WCrB8 (C2/m)

The starting structure is that of CrB4 (Immm), with half of the Cr replaced by W in one ordered arrangement.

Method
The geometry is from PBEsol (VASP, 520 eV cutoff) under symmetry constraints. Values from the machine-learned potential PET-OMat-S follow a separate relaxation.

Computing times, on virtual CPUs of a shared server
Method | k-points | One run
PBEsol (VASP) | 12×12×5 | 5.8 min on 1 CPU
r2SCAN+rVV10 (VASP) | 12×12×5 | 9.4 min on 4 CPUs
PET-OMat-S | n/a | under 1 s on 1 CPU
One run is the wall time to compute the 10-atom cell from scratch, at fixed geometry with those k-points, plus any analysis of its bands, orbitals and charges, which differs between methods.

The density of states is a broadened average over interpolated bands, and can be 20% or more from the value at the Fermi level itself. The properties listed below are for a state with no moment on Cr. The k-mesh alone can make changes of about 3% in the density of states, so its trend here is hardly resolved.

Structure
data_WCrB8
_symmetry_space_group_name_H-M 'C2/m'
_symmetry_Int_Tables_number 12
_cell_length_a 7.44
_cell_length_b 2.904
_cell_length_c 7.406
_cell_angle_alpha 90
_cell_angle_beta 98.55
_cell_angle_gamma 90
loop_
_atom_site_label
_atom_site_fract_x
_atom_site_fract_y
_atom_site_fract_z
B1 0.0741 0 0.7409
B2 0.731 0 0.0702
B3 0.2325 0 0.5841
B4 0.5733 0 0.2223
Cr1 0 0 0
W1 0 0.5 0.5

Properties
Property | PBEsol | PET-OMat-S
Formation energy (eV/atom) | −0.230 | −0.160
Volume per atom (Å³) | 7.91 | 8.06
Bulk modulus (GPa) | n/a | 263
Density of states at E_F (states/eV per atom) | 0.11 | n/a

It has no band gap in PBEsol, and the states at the Fermi level are mainly Cr d and W d.

Stability
At 0 K, PET-OMat-S finds it unstable, with imaginary vibration in a supercell of 40 atoms (down to 72i cm⁻¹).